Relaxed structures from a DFT study of Br on N's site in AlN (P63mc)

They can include metastable forms and reference structures, such as a clean host or a free molecule. Learned potentials proposed many of the starting structures, and made any amorphous part.

A periodic cell (Al32BrN31, charge -2, net moment 2 μB), relaxed in HSE06:
64
Lattice="7.7677 2.6908 -4.9791 -1.5535 8.0724 -4.9791 7.7677 2.6908 4.9791" pbc="T T T"
N 4.645 9.94 -8.033
N 7.835 9.9 -8.031
Al 3.147 8.994 -7.436
Al 6.22 9.109 -7.421
N 7.765 6.394 -5.829
N 4.684 6.276 -5.521
N 3.121 8.941 -5.544
N 9.353 8.95 -5.54
N 6.223 8.96 -5.527
N 10.917 11.659 -5.54
Al 4.724 4.467 -4.973
Al 6.271 7.147 -4.973
Al 9.267 7.138 -4.979
Al 0.033 7.231 -4.982
Al 12.443 12.64 -4.979
Al 3.139 7.168 -4.928
Al 4.659 9.783 -4.91
Al 7.791 9.778 -4.919
Al 10.868 9.882 -4.938
Br 7.802 4.479 -3.816
N 10.89 4.427 -3.052
N 1.658 4.542 -3.055
N 9.26 7.17 -3.054
N 4.674 9.764 -3.056
N 7.778 9.77 -3.062
N 4.716 4.452 -3.043
N 3.172 7.15 -3.035
N 6.28 7.161 -3.043
N 12.287 7.227 -3.043
N 10.852 9.891 -3.043
N 13.877 9.98 -3.043
Al 3.156 3.607 -2.45
Al 1.601 6.302 -2.454
Al 3.121 8.934 -2.454
Al 9.33 8.94 -2.456
Al 4.761 6.232 -2.448
Al 10.766 6.221 -2.442
Al 6.232 8.935 -2.45
Al 12.4 8.997 -2.437
Al 6.283 3.634 -2.169
Al 9.291 3.617 -2.173
Al 7.772 6.213 -2.169
Al 0.01 1.8 -1.05
N 1.668 0.842 -0.854
N 13.89 6.24 -0.849
N 3.071 3.569 -0.556
N 6.222 9.027 -0.556
N 9.362 8.988 -0.564
N 4.649 6.296 -0.545
N 10.897 6.292 -0.548
N 6.08 3.525 -0.229
N 9.457 3.52 -0.237
Al 7.767 4.496 -0.231
N 7.765 6.442 -0.227
Al 3.085 1.755 -0.003
Al 4.554 4.518 0.079
Al 10.972 4.525 0.06
Al 9.403 7.235 0.069
Al 6.142 7.268 0.079
N 10.973 4.541 1.918
N 7.761 4.499 1.993
Al 6.079 3.532 2.229
Al 9.442 3.53 2.224
Al 7.758 6.44 2.227

A periodic cell (Al32BrN31, charge -4, net moment 2 μB), relaxed in HSE06:
64
Lattice="7.7677 2.6908 -4.9791 -1.5535 8.0724 -4.9791 7.7677 2.6908 4.9791" pbc="T T T"
N 7.823 9.823 -8.179
N 4.671 9.964 -8.025
Al 3.155 8.994 -7.506
Al 6.241 9.136 -7.43
N 7.755 6.405 -5.768
N 3.16 8.905 -5.631
N 4.689 6.268 -5.537
N 6.212 8.96 -5.527
N 9.319 8.959 -5.512
N 10.928 11.664 -5.492
Al 4.702 4.457 -4.976
Al 9.266 7.143 -4.973
Al 3.142 7.164 -4.955
Al 6.256 7.156 -4.969
Al 10.853 9.884 -4.951
Al 12.436 12.634 -4.957
Al 4.635 9.781 -4.904
Al 7.748 9.825 -4.88
Br 7.904 4.393 -3.77
N 4.713 4.471 -3.066
N 1.624 4.564 -3.051
N 3.182 7.14 -3.063
N 6.253 7.141 -3.056
N 9.251 7.123 -3.058
N 10.854 9.869 -3.067
N 12.261 7.222 -3.036
N 7.775 9.68 -2.997
N 4.658 9.759 -3.043
N 13.87 9.993 -3.041
Al 3.141 3.617 -2.515
Al 4.743 6.23 -2.451
Al 6.206 8.913 -2.452
Al 9.34 8.898 -2.473
Al 10.737 6.145 -2.443
Al 1.577 6.362 -2.442
Al 3.044 8.927 -2.434
Al 12.399 8.989 -2.448
Al 9.646 3.554 -2.302
Al 6.245 3.663 -2.184
Al 7.738 6.201 -2.196
Al -0.007 1.802 -1.004
N 1.663 0.838 -0.909
N 13.875 6.229 -0.797
N 3.055 3.621 -0.639
N 6.193 9.007 -0.575
N 9.386 8.971 -0.595
N 4.643 6.287 -0.548
N 10.887 6.303 -0.532
Al 7.761 4.466 -0.353
N 6.04 3.506 -0.256
N 7.76 6.444 -0.274
Al 3.131 1.779 -0.191
Al 7.8 9.898 -0.102
Al 10.808 4.449 -0.048
Al 4.532 4.499 0.084
Al 9.385 7.234 0.072
Al 6.145 7.261 0.08
N 9.22 3.552 0.299
N 3.281 1.829 1.634
N 10.994 4.557 1.912
N 7.632 4.571 2.124
Al 9.377 3.539 2.152
Al 6.055 3.538 2.275
Al 7.735 6.442 2.288

A periodic cell (Al32BrN31, charge -3, net moment 1 μB), relaxed in HSE06:
64
Lattice="7.7677 2.6908 -4.9791 -1.5535 8.0724 -4.9791 7.7677 2.6908 4.9791" pbc="T T T"
N 4.6 9.906 -8.095
N 7.882 9.858 -8.087
Al 3.14 8.986 -7.446
Al 6.218 9.228 -7.389
N 7.77 6.401 -5.857
N 10.901 11.653 -5.561
N 4.687 6.267 -5.515
N 3.126 8.942 -5.548
N 6.22 8.931 -5.491
N 9.345 8.955 -5.545
Al 4.737 4.459 -4.96
Al 6.28 7.128 -4.97
Al 9.261 7.136 -4.986
Al 0.041 7.223 -5.005
Al 12.432 12.635 -5.006
Al 3.149 7.168 -4.928
Al 4.667 9.788 -4.907
Al 7.776 9.781 -4.918
Al 10.862 9.884 -4.943
Br 7.805 4.527 -3.832
N 10.868 4.416 -3.054
N 9.255 7.173 -3.061
N 4.664 9.761 -3.052
N 7.776 9.766 -3.059
N 4.752 4.438 -3.03
N 1.692 4.535 -3.046
N 3.192 7.141 -3.037
N 6.288 7.155 -3.035
N 12.268 7.234 -3.036
N 10.843 9.886 -3.049
N 13.858 10.019 -3.018
Al 1.618 6.294 -2.463
Al 3.101 8.93 -2.468
Al 6.227 8.928 -2.462
Al 9.33 8.934 -2.466
Al 3.187 3.602 -2.445
Al 4.786 6.214 -2.438
Al 10.747 6.204 -2.44
Al 12.402 9.007 -2.432
Al 6.392 3.563 -2.152
Al 9.171 3.546 -2.147
Al 7.776 6.209 -2.129
Al 0.011 1.803 -1.066
N 1.67 0.84 -0.874
N 13.89 6.241 -0.866
N 3.073 3.569 -0.552
N 6.218 9.032 -0.575
N 9.381 8.985 -0.582
N 4.65 6.303 -0.536
N 10.904 6.293 -0.544
N 6.074 3.536 -0.181
N 9.453 3.532 -0.184
Al 7.761 4.519 -0.236
N 7.762 6.484 -0.147
Al 3.076 1.75 0.001
Al 4.55 4.524 0.085
Al 10.971 4.527 0.056
Al 9.418 7.243 0.082
Al 6.13 7.298 0.111
N 10.975 4.543 1.918
N 7.754 4.508 1.993
Al 6.073 3.539 2.202
Al 9.434 3.536 2.19
Al 7.753 6.465 2.19

A periodic cell (Al32BrN31, charge +1, net moment 1 μB), relaxed in HSE06:
64
Lattice="7.7677 2.6908 -4.9791 -1.5535 8.0724 -4.9791 7.7677 2.6908 4.9791" pbc="T T T"
N 4.624 9.842 -8.037
N 7.794 9.834 -8.045
Al 6.204 8.979 -7.458
N 7.768 6.324 -5.654
Al 7.77 4.486 -5.629
N 4.66 6.268 -5.567
N 3.127 8.964 -5.56
N 6.222 8.969 -5.575
N 9.326 8.962 -5.581
N 10.874 11.653 -5.557
Al 3.13 7.177 -4.954
Al 6.209 7.168 -4.997
Al 9.324 7.166 -4.995
Al 7.774 9.836 -4.972
Al 10.863 9.857 -4.963
Al 12.408 12.572 -4.964
Al 4.681 9.819 -4.936
Br 7.763 4.562 -3.152
N 1.558 4.483 -3.085
N 4.608 4.473 -3.07
N 10.951 4.464 -3.073
N 3.113 7.171 -3.058
N 6.146 7.183 -3.119
N 9.384 7.168 -3.123
N 12.411 7.179 -3.076
N 4.706 9.841 -3.064
N 10.847 9.842 -3.069
N 7.782 9.907 -3.124
N 13.931 9.89 -3.069
Al 3.06 3.58 -2.48
Al 1.59 6.242 -2.489
Al 4.657 6.274 -2.478
Al 10.878 6.268 -2.483
Al 3.188 8.948 -2.47
Al 9.278 8.955 -2.452
Al 12.398 8.965 -2.476
Al 10.86 11.597 -2.475
Al 6.286 8.97 -2.441
Al 5.89 3.408 -2.318
Al 9.646 3.413 -2.346
Al 7.763 6.859 -2.261
N 1.601 0.875 -0.651
N 3.114 3.57 -0.594
N 4.656 6.277 -0.58
N 10.871 6.276 -0.588
N 13.938 6.263 -0.647
N 6.199 3.571 -0.506
N 9.339 3.588 -0.539
N 7.756 6.271 -0.47
N 6.189 9.004 -0.525
N 9.355 8.989 -0.541
Al 3.127 1.781 -0.003
Al 4.626 4.505 0.035
Al 10.906 4.503 0.024
Al 6.175 7.204 0.037
Al 9.343 7.196 0.021
Al 12.421 7.179 -0.006
Al 7.779 9.858 0
Al 7.769 4.476 0.057
N 10.91 4.497 1.902
N 7.764 4.486 2.028
Al 6.145 3.54 2.437
Al 9.398 3.563 2.43
Al 7.741 6.364 2.415

A periodic cell (Al32BrN31, charge +2), relaxed in DD-RSH-CAM:
64
Lattice="7.7677 2.6908 -4.9791 -1.5535 8.0724 -4.9791 7.7677 2.6908 4.9791" pbc="T T T"
N 4.637 9.843 -8.044
N 7.805 9.829 -8.043
Al 6.214 8.979 -7.448
Al 7.769 4.486 -5.678
N 7.765 6.325 -5.639
N 3.115 8.964 -5.565
N 6.218 8.974 -5.56
N 9.328 8.968 -5.566
N 10.88 11.657 -5.566
N 4.668 6.276 -5.546
Al 0.015 7.177 -4.98
Al 3.116 7.173 -4.963
Al 6.215 7.179 -4.98
Al 9.313 7.176 -4.978
Al 4.665 9.828 -4.952
Al 10.876 9.867 -4.976
Al 12.425 12.567 -4.978
Al 7.772 9.821 -4.945
Br 7.772 4.484 -3.178
N 1.559 4.483 -3.086
N 4.609 4.479 -3.062
N 10.927 4.474 -3.064
N 3.113 7.174 -3.066
N 6.195 7.226 -3.062
N 9.331 7.211 -3.065
N 12.39 7.194 -3.072
N 7.781 9.835 -3.071
N 4.666 9.865 -3.086
N 10.886 9.862 -3.081
N 13.949 9.893 -3.072
Al 3.054 3.58 -2.47
Al 1.596 6.236 -2.479
Al 4.659 6.281 -2.473
Al 10.867 6.277 -2.469
Al 3.167 8.956 -2.479
Al 6.196 9.022 -2.47
Al 9.364 9.001 -2.478
Al 12.423 8.974 -2.465
Al 10.87 11.61 -2.478
Al 5.878 3.403 -2.319
Al 9.663 3.392 -2.316
Al 7.761 6.665 -2.318
N 1.596 0.874 -0.661
N 13.942 6.26 -0.66
N 3.098 3.579 -0.574
N 4.66 6.281 -0.584
N 10.874 6.275 -0.58
N 6.218 8.985 -0.574
N 9.332 8.968 -0.586
N 6.191 3.583 -0.513
N 9.342 3.577 -0.508
N 7.762 6.303 -0.512
Al 3.114 1.783 -0.001
Al 4.615 4.513 0.038
Al 7.765 4.488 0.049
Al 10.918 4.506 0.035
Al 6.169 7.203 0.038
Al 9.358 7.194 0.026
Al 12.427 7.176 -0.001
N 10.91 4.492 1.909
N 7.765 4.488 2.023
Al 9.404 3.542 2.428
Al 6.124 3.558 2.428
Al 7.75 6.373 2.428

A periodic cell (Al32BrN31), relaxed in DD-RSH-CAM:
64
Lattice="7.7677 2.6908 -4.9791 -1.5535 8.0724 -4.9791 7.7677 2.6908 4.9791" pbc="T T T"
N 4.602 9.839 -8.022
N 7.792 9.838 -8.041
Al 6.194 8.978 -7.47
N 7.77 6.321 -5.671
Al 7.767 4.488 -5.624
N 4.659 6.267 -5.583
N 3.138 8.968 -5.554
N 6.226 8.966 -5.588
N 9.325 8.957 -5.596
N 10.864 11.652 -5.547
Al 6.208 7.159 -5.003
Al 9.333 7.157 -5.004
Al 7.777 9.852 -4.997
Al 3.15 7.186 -4.938
Al 4.697 9.811 -4.918
Al 10.849 9.849 -4.947
Al 12.388 12.581 -4.947
N 6.123 7.14 -3.152
N 9.415 7.12 -3.161
N 7.781 9.994 -3.183
N 1.555 4.483 -3.091
N 4.605 4.468 -3.071
N 10.977 4.452 -3.077
Br 7.753 4.569 -3.144
N 12.427 7.168 -3.077
N 10.811 9.826 -3.057
N 13.919 9.889 -3.071
N 3.122 7.171 -3.041
N 4.739 9.825 -3.047
Al 3.059 3.585 -2.49
Al 1.591 6.244 -2.501
Al 4.66 6.271 -2.476
Al 10.886 6.262 -2.495
Al 3.216 8.942 -2.459
Al 12.376 8.961 -2.486
Al 10.844 11.582 -2.47
Al 9.649 3.422 -2.37
Al 6.398 8.934 -2.406
Al 9.165 8.917 -2.415
Al 5.881 3.402 -2.31
Al 7.767 6.931 -2.246
N 1.603 0.88 -0.651
N 3.128 3.566 -0.612
N 9.342 3.601 -0.573
N 4.653 6.276 -0.573
N 10.868 6.281 -0.593
N 13.932 6.269 -0.644
N 6.2 3.561 -0.502
N 6.158 9.031 -0.47
N 9.386 9.02 -0.486
N 7.751 6.249 -0.446
Al 3.137 1.781 -0.004
Al 4.631 4.502 0.038
Al 10.897 4.507 0.018
Al 6.181 7.213 0.03
Al 9.326 7.211 0.006
Al 12.415 7.187 -0.009
Al 7.779 9.848 -0.001
Al 7.771 4.467 0.058
N 10.91 4.51 1.897
N 7.758 4.492 2.036
Al 6.158 3.524 2.441
Al 9.396 3.593 2.428
Al 7.733 6.365 2.401

A periodic cell (Al32BrN31, charge -1, net moment 1 μB), relaxed in DD-RSH-CAM:
64
Lattice="7.7677 2.6908 -4.9791 -1.5535 8.0724 -4.9791 7.7677 2.6908 4.9791" pbc="T T T"
N 7.758 9.802 -8.08
N 4.628 9.838 -8.004
Al 6.214 8.975 -7.459
Al 8.303 11.384 -7.273
N 7.798 6.315 -5.654
Al 7.794 4.486 -5.57
N 4.697 6.258 -5.588
N 3.162 8.964 -5.557
N 6.248 8.965 -5.569
N 9.348 8.924 -5.539
N 10.908 11.665 -5.491
Al 4.677 4.493 -4.976
Al 9.361 7.143 -4.982
Al 6.239 7.155 -4.995
Al 7.808 9.861 -4.981
Al 3.188 7.178 -4.947
Al 4.71 9.804 -4.891
Al 10.863 9.853 -4.935
Al 12.423 12.582 -4.927
N 7.794 9.993 -3.162
N 1.583 4.521 -3.065
N 4.652 4.454 -3.064
Br 7.857 4.525 -3.093
N 11.007 4.515 -3.118
N 3.217 7.128 -3.083
N 6.174 7.122 -3.148
N 9.442 7.126 -3.141
N 12.456 7.172 -3.066
N 13.941 9.883 -3.059
N 4.733 9.802 -3.021
N 10.837 9.828 -3.043
Al 3.085 3.604 -2.486
Al 1.622 6.342 -2.457
Al 4.712 6.255 -2.476
Al 10.911 6.266 -2.488
Al 12.405 8.959 -2.482
Al 10.865 11.589 -2.466
Al 3.159 8.889 -2.425
Al 6.408 8.921 -2.401
Al 9.181 8.915 -2.406
Al 5.939 3.407 -2.301
Al 7.801 6.918 -2.232
N 1.626 0.879 -0.652
N 3.153 3.574 -0.616
N 4.677 6.275 -0.566
N 10.892 6.285 -0.577
N 13.962 6.269 -0.625
N 6.217 3.559 -0.484
N 9.34 3.617 -0.522
N 6.173 9.022 -0.483
N 9.412 9.027 -0.49
N 7.772 6.258 -0.422
Al 3.161 1.79 -0.007
Al 4.651 4.498 0.049
Al 10.914 4.501 0.035
Al 6.203 7.218 0.042
Al 9.349 7.227 0.033
Al 7.792 9.841 -0.001
Al 7.785 4.474 0.08
N 10.926 4.519 1.914
N 7.77 4.497 2.046
Al 9.405 3.6 2.432
Al 7.768 6.373 2.417
Al 6.179 3.509 2.46

A periodic cell (Al32BrN31, charge -2, net moment 2 μB), relaxed in DD-RSH-CAM:
64
Lattice="7.7677 2.6908 -4.9791 -1.5535 8.0724 -4.9791 7.7677 2.6908 4.9791" pbc="T T T"
N 4.644 9.933 -8.033
N 7.835 9.894 -8.031
Al 3.145 8.992 -7.437
Al 6.22 9.107 -7.42
N 7.766 6.394 -5.825
N 4.684 6.276 -5.524
N 3.123 8.941 -5.545
N 6.223 8.961 -5.526
N 9.351 8.952 -5.541
N 10.914 11.66 -5.541
Al 4.721 4.468 -4.974
Al 6.269 7.149 -4.975
Al 9.27 7.14 -4.981
Al 0.033 7.228 -4.983
Al 12.442 12.636 -4.981
Al 3.139 7.168 -4.93
Al 4.659 9.786 -4.909
Al 7.791 9.781 -4.918
Al 10.867 9.882 -4.939
Br 7.802 4.479 -3.813
N 10.895 4.43 -3.053
N 1.655 4.54 -3.056
N 9.265 7.175 -3.054
N 4.674 9.768 -3.057
N 7.779 9.773 -3.062
N 4.71 4.454 -3.043
N 3.17 7.151 -3.037
N 6.275 7.166 -3.043
N 12.291 7.225 -3.044
N 10.853 9.891 -3.044
N 13.88 9.978 -3.044
Al 3.153 3.606 -2.452
Al 1.602 6.299 -2.455
Al 3.123 8.934 -2.455
Al 6.232 8.938 -2.452
Al 9.331 8.943 -2.457
Al 4.76 6.233 -2.446
Al 10.768 6.223 -2.441
Al 12.401 8.997 -2.439
Al 6.274 3.629 -2.173
Al 9.299 3.612 -2.177
Al 7.772 6.224 -2.173
Al 0.01 1.8 -1.043
N 1.669 0.842 -0.85
N 13.891 6.239 -0.846
N 3.073 3.571 -0.558
N 6.221 9.024 -0.558
N 9.364 8.986 -0.565
N 4.649 6.296 -0.543
N 10.896 6.291 -0.546
N 6.08 3.524 -0.233
N 9.456 3.521 -0.242
Al 7.766 4.496 -0.236
N 7.765 6.443 -0.232
Al 3.088 1.756 -0.004
Al 4.557 4.516 0.081
Al 10.969 4.523 0.061
Al 9.4 7.234 0.07
Al 6.145 7.266 0.081
N 10.971 4.539 1.917
N 7.762 4.499 2.004
Al 6.08 3.532 2.237
Al 9.442 3.529 2.233
Al 7.759 6.439 2.236

A periodic cell (Al32BrN31, charge -3, net moment 1 μB), relaxed in DD-RSH-CAM:
64
Lattice="7.7677 2.6908 -4.9791 -1.5535 8.0724 -4.9791 7.7677 2.6908 4.9791" pbc="T T T"
N 4.601 9.901 -8.095
N 7.88 9.852 -8.087
Al 3.139 8.985 -7.448
Al 6.218 9.222 -7.389
N 7.771 6.402 -5.853
N 10.899 11.654 -5.561
N 4.687 6.267 -5.519
N 3.129 8.942 -5.549
N 6.22 8.934 -5.49
N 9.344 8.958 -5.546
Al 4.735 4.46 -4.963
Al 6.279 7.131 -4.972
Al 9.263 7.138 -4.988
Al 0.042 7.22 -5.005
Al 12.431 12.632 -5.006
Al 3.149 7.168 -4.93
Al 4.667 9.79 -4.905
Al 7.776 9.784 -4.916
Al 10.861 9.884 -4.944
Br 7.805 4.527 -3.83
N 10.875 4.42 -3.056
N 9.261 7.177 -3.061
N 4.664 9.764 -3.052
N 7.777 9.768 -3.059
N 10.843 9.886 -3.05
N 4.745 4.441 -3.031
N 1.689 4.535 -3.047
N 3.19 7.143 -3.039
N 6.282 7.16 -3.035
N 12.273 7.233 -3.037
N 13.861 10.013 -3.02
Al 1.618 6.292 -2.465
Al 3.104 8.931 -2.468
Al 6.226 8.931 -2.462
Al 9.331 8.937 -2.466
Al 3.183 3.602 -2.447
Al 4.784 6.216 -2.437
Al 10.75 6.207 -2.439
Al 12.402 9.007 -2.435
Al 6.384 3.56 -2.156
Al 9.177 3.542 -2.15
Al 7.775 6.218 -2.133
Al 0.011 1.803 -1.061
N 1.671 0.84 -0.87
N 13.89 6.24 -0.863
N 3.074 3.571 -0.554
N 6.218 9.03 -0.576
N 9.382 8.983 -0.582
N 4.649 6.303 -0.535
N 10.902 6.292 -0.543
N 6.074 3.535 -0.183
N 9.452 3.532 -0.187
Al 7.76 4.518 -0.239
N 7.763 6.483 -0.15
Al 3.079 1.751 -0.001
Al 4.553 4.522 0.086
Al 10.967 4.526 0.058
Al 9.416 7.242 0.083
Al 6.133 7.295 0.112
N 10.974 4.541 1.918
N 7.756 4.506 2.002
Al 6.074 3.539 2.21
Al 9.435 3.536 2.198
Al 7.754 6.463 2.197

A periodic cell (Al32BrN31, charge -4, net moment 2 μB), relaxed in DD-RSH-CAM:
64
Lattice="7.7677 2.6908 -4.9791 -1.5535 8.0724 -4.9791 7.7677 2.6908 4.9791" pbc="T T T"
N 7.823 9.809 -8.197
N 4.669 9.95 -8.029
Al 3.152 8.99 -7.498
Al 6.243 9.134 -7.428
N 7.757 6.413 -5.744
N 3.161 8.905 -5.623
N 4.692 6.265 -5.54
N 6.211 8.966 -5.525
N 9.321 8.962 -5.509
N 10.921 11.657 -5.492
Al 3.145 7.162 -4.958
Al 6.253 7.166 -4.97
Al 9.271 7.153 -4.972
Al 10.857 9.88 -4.952
Al 12.427 12.622 -4.958
Al 4.636 9.793 -4.906
Al 7.747 9.848 -4.883
Br 7.904 4.398 -3.752
N 4.699 4.472 -3.069
N 1.616 4.56 -3.052
N 3.184 7.138 -3.067
N 6.245 7.149 -3.058
N 9.262 7.129 -3.058
N 10.86 9.867 -3.066
N 12.274 7.217 -3.039
N 7.775 9.681 -2.998
N 4.652 9.769 -3.045
N 13.879 9.989 -3.04
Al 3.133 3.614 -2.509
Al 6.203 8.921 -2.457
Al 9.34 8.905 -2.474
Al 12.404 8.986 -2.451
Al 4.742 6.23 -2.449
Al 10.75 6.158 -2.448
Al 1.577 6.363 -2.442
Al 3.045 8.924 -2.432
Al 9.662 3.521 -2.34
Al 6.221 3.648 -2.209
Al 7.732 6.233 -2.217
Al -0.008 1.801 -0.974
N 1.668 0.835 -0.899
N 13.866 6.223 -0.774
N 3.059 3.62 -0.631
N 6.189 9.005 -0.58
N 9.392 8.967 -0.598
N 4.647 6.286 -0.546
N 10.876 6.295 -0.541
Al 7.793 4.455 -0.447
N 6.047 3.508 -0.293
N 7.758 6.447 -0.308
Al 3.133 1.778 -0.185
Al 7.801 9.888 -0.114
Al 10.799 4.441 -0.042
Al 12.456 7.143 0.001
Al 4.549 4.495 0.081
Al 9.374 7.228 0.07
Al 6.154 7.257 0.081
N 9.205 3.574 0.331
N 3.272 1.831 1.645
N 10.999 4.557 1.918
Al 9.367 3.551 2.164
N 7.629 4.574 2.179
Al 6.067 3.543 2.31
Al 7.734 6.434 2.324

A periodic cell (Al32BrN31, charge +1, net moment 1 μB), relaxed in DD-RSH-CAM:
64
Lattice="7.7677 2.6908 -4.9791 -1.5535 8.0724 -4.9791 7.7677 2.6908 4.9791" pbc="T T T"
N 4.622 9.842 -8.035
N 7.796 9.834 -8.044
Al 6.204 8.978 -7.457
N 7.768 6.322 -5.656
Al 7.77 4.486 -5.632
N 4.66 6.268 -5.567
N 3.126 8.963 -5.56
N 6.222 8.969 -5.574
N 9.326 8.962 -5.581
N 10.874 11.653 -5.557
Al 3.129 7.176 -4.954
Al 6.208 7.168 -4.996
Al 9.324 7.165 -4.994
Al 7.775 9.836 -4.97
Al 10.863 9.857 -4.963
Al 12.408 12.572 -4.964
Al 4.68 9.819 -4.936
Br 7.763 4.56 -3.15
N 1.558 4.483 -3.085
N 4.607 4.472 -3.069
N 10.951 4.462 -3.072
N 3.114 7.17 -3.057
N 6.146 7.185 -3.118
N 9.384 7.17 -3.121
N 12.41 7.179 -3.076
N 4.704 9.843 -3.065
N 10.848 9.843 -3.069
N 7.782 9.908 -3.124
N 13.933 9.891 -3.069
Al 3.059 3.579 -2.48
Al 1.591 6.241 -2.488
Al 4.657 6.274 -2.477
Al 10.877 6.269 -2.484
Al 3.189 8.948 -2.47
Al 9.279 8.957 -2.452
Al 12.399 8.965 -2.476
Al 10.86 11.597 -2.474
Al 6.285 8.972 -2.441
Al 5.887 3.407 -2.318
Al 9.65 3.41 -2.345
Al 7.763 6.859 -2.262
N 1.6 0.875 -0.654
N 3.113 3.57 -0.594
N 4.657 6.277 -0.58
N 10.871 6.276 -0.587
N 13.939 6.264 -0.65
N 6.197 3.57 -0.508
N 9.342 3.586 -0.54
N 7.757 6.274 -0.471
N 6.188 9.005 -0.525
N 9.355 8.989 -0.541
Al 3.126 1.78 -0.003
Al 4.625 4.504 0.035
Al 10.907 4.504 0.025
Al 6.175 7.205 0.038
Al 9.343 7.197 0.022
Al 12.421 7.179 -0.006
Al 7.779 9.857 0
Al 7.768 4.478 0.053
N 10.909 4.497 1.902
N 7.763 4.487 2.027
Al 6.144 3.541 2.436
Al 9.398 3.564 2.428
Al 7.742 6.364 2.415

A periodic cell (Al32BrN31, charge -2), relaxed in DD-RSH-CAM:
64
Lattice="7.7677 2.6908 -4.9791 -1.5535 8.0724 -4.9791 7.7677 2.6908 4.9791" pbc="T T T"
N 7.882 9.808 -8.099
N 4.595 9.865 -8.103
Al 3.127 8.972 -7.446
Al 6.213 9.182 -7.393
N 7.773 6.404 -5.84
N 10.897 11.649 -5.563
N 4.685 6.265 -5.513
N 6.215 8.934 -5.482
N 3.117 8.955 -5.539
N 9.344 8.957 -5.536
Al 4.732 4.462 -4.95
Al 6.273 7.136 -4.973
Al 9.267 7.141 -4.981
Al 0.041 7.208 -5.011
Al 12.427 12.62 -5.009
Al 3.144 7.176 -4.936
Al 4.662 9.805 -4.912
Al 7.773 9.801 -4.922
Al 10.87 9.881 -4.944
Br 7.809 4.558 -3.808
N 12.302 7.23 -3.054
N 4.641 9.787 -3.059
N 7.776 9.785 -3.066
N 4.779 4.443 -3.003
N 10.814 4.427 -3.016
N 1.703 4.523 -3.046
N 3.174 7.154 -3.044
N 6.266 7.165 -3.022
N 9.265 7.161 -3.026
N 10.849 9.873 -3.05
N 13.875 9.995 -3.023
Al 1.623 6.276 -2.459
Al 3.08 8.94 -2.463
Al 9.333 8.945 -2.464
Al 6.211 8.954 -2.469
Al 3.197 3.592 -2.437
Al 4.742 6.239 -2.449
Al 10.806 6.238 -2.45
Al 12.41 9.003 -2.433
Al 9.154 3.423 -2.192
Al 6.413 3.475 -2.188
Al 7.751 6.317 -2.143
Al 0.013 1.808 -1.042
N 1.663 0.845 -0.843
N 13.897 6.248 -0.834
N 10.9 6.292 -0.552
N 6.215 9.032 -0.586
N 9.382 8.99 -0.586
N 3.076 3.569 -0.54
N 4.662 6.303 -0.548
N 6.097 3.554 -0.261
N 9.44 3.557 -0.272
Al 7.763 4.527 -0.209
N 7.774 6.49 -0.188
Al 3.07 1.755 0.017
Al 10.966 4.52 0.047
Al 4.57 4.522 0.064
Al 6.138 7.301 0.11
Al 9.424 7.256 0.087
N 10.966 4.533 1.91
N 7.761 4.506 2.001
Al 9.438 3.541 2.245
Al 7.766 6.465 2.221
Al 6.085 3.546 2.252

A periodic cell (Al32BrN31, charge -4), relaxed in DD-RSH-CAM:
64
Lattice="7.7677 2.6908 -4.9791 -1.5535 8.0724 -4.9791 7.7677 2.6908 4.9791" pbc="T T T"
N 7.79 9.883 -8.098
N 4.701 10.022 -7.966
Al 3.158 9.008 -7.517
Al 6.227 9.09 -7.434
N 7.755 6.4 -5.772
N 4.686 6.264 -5.553
N 3.154 8.908 -5.641
N 9.326 8.943 -5.489
N 6.212 8.962 -5.541
N 11.021 11.653 -5.396
Al 9.274 7.13 -4.969
Al 3.144 7.169 -4.952
Al 6.25 7.151 -4.972
Al 4.624 9.77 -4.896
Al 10.864 9.875 -4.929
Al 12.477 12.652 -4.918
Al 7.757 9.773 -4.847
Br 7.917 4.399 -3.787
N 4.647 4.475 -3.116
N 1.595 4.586 -3.062
N 3.196 7.139 -3.071
N 6.247 7.157 -3.067
N 12.283 7.226 -3.054
N 13.871 9.985 -3.054
N 9.24 7.115 -3.047
N 7.767 9.669 -2.988
N 4.644 9.751 -3.034
N 10.849 9.864 -3.047
Al 3.103 3.619 -2.543
Al 4.749 6.225 -2.457
Al 10.749 6.175 -2.476
Al 9.327 8.892 -2.453
Al 12.395 8.987 -2.455
Al 1.586 6.408 -2.416
Al 2.992 8.915 -2.369
Al 6.194 8.914 -2.437
Al 9.773 3.599 -2.299
Al 6.158 3.77 -2.198
Al 7.692 6.138 -2.199
Al -0.008 1.799 -1.017
N 1.658 0.833 -0.929
N 13.878 6.227 -0.804
N 3.065 3.631 -0.669
N 10.868 6.271 -0.566
N 6.22 9.013 -0.551
N 9.375 8.974 -0.571
N 4.64 6.281 -0.546
N 6.069 3.493 -0.281
Al 7.759 4.49 -0.274
N 7.757 6.435 -0.29
Al 3.126 1.791 -0.215
Al 10.853 4.385 -0.078
Al 7.804 9.916 -0.067
Al 12.447 7.137 -0.031
Al 4.55 4.492 0.07
Al 9.379 7.224 0.062
Al 6.143 7.253 0.066
N 9.219 3.499 0.242
N 3.29 1.884 1.593
N 10.975 4.548 1.889
Al 9.378 3.52 2.125
N 7.64 4.567 2.096
Al 6.054 3.518 2.283
Al 7.735 6.446 2.297
